Computed properties of MgPd2In3 (P6/mmm)

This crystal was modelled from MgPd2Zn3 (P6/mmm) by replacing Zn by In.

Method
We optimised the atoms and lattice with plane-wave r2SCAN in our DFT code, keeping the symmetry. For comparison we relaxed it with the hybrid HSE06 (our DFT code), the machine-learned potential PET-OMat-S and the hybrid HSEsol (our DFT code).

Computing times, on virtual CPUs of a shared AMD EPYC server
Method | k-points | One run
r2SCAN (our DFT code) | 9×9×9 | 47 s on 1 CPU
MGGAC (VASP) | 9×9×9 | not given
r2SCAN+SOC (our DFT code) | 9×9×9 | 50 s on 2 CPUs
HSE06 (our DFT code) | 7×7×7 | 36 s on 6 CPUs
HSEsol (our DFT code) | 7×7×7 | 38 s on 6 CPUs
PET-OMat-S | n/a | under 1 s on 1 CPU
One run is the wall time to compute the 6-atom cell from scratch, at fixed geometry with those k-points, plus any analysis of its bands, orbitals and charges, which differs between methods.

A machine-learned potential finds that this structure, once disturbed, distorts and gains at least 162 meV per atom. HSE06 tends to make a metal's bands too wide and its moments too large, so a GGA is often nearer to measurement. HSEsol tends to make a metal's bands too wide and its moments too large, so a GGA is often nearer to measurement. HSEsol is HSE06's screened hybrid on PBEsol in place of PBE. The density of states is a broadened average over interpolated bands, and can be 20% or more from the value at the Fermi level itself.

Structure
{"space_group": "P6/mmm (No. 191)", "abc_angstrom": [5.813, 5.813, 4.348], "angles": [90, 90, 120], "sites": [["Mg", "1a", 0, 0, 0], ["In", "3g", 0, 0.5, 0.5], ["Pd", "2c", 0.3333, 0.6667, 0]]}

Properties
Formation energy (eV/atom): r2SCAN gives −0.251, HSE06 gives −0.351, PET-OMat-S gives −0.210
Volume per atom (Å³): r2SCAN gives 21.21, HSE06 gives 21.31, PET-OMat-S gives 21.81, HSEsol gives 20.62
Density of states at E_F (states/eV per atom): r2SCAN gives 0.34, HSE06 gives 0.30, HSEsol gives 0.29
Highest phonon at Γ (cm⁻¹): r2SCAN gives 242, HSE06 gives 242, PET-OMat-S gives 233, HSEsol gives 252

It has no band gap in r2SCAN. It has none in HSE06 or HSEsol either.

Stability
At 0 K, r2SCAN finds it unstable, with imaginary vibration at the zone centre (down to 60i cm⁻¹).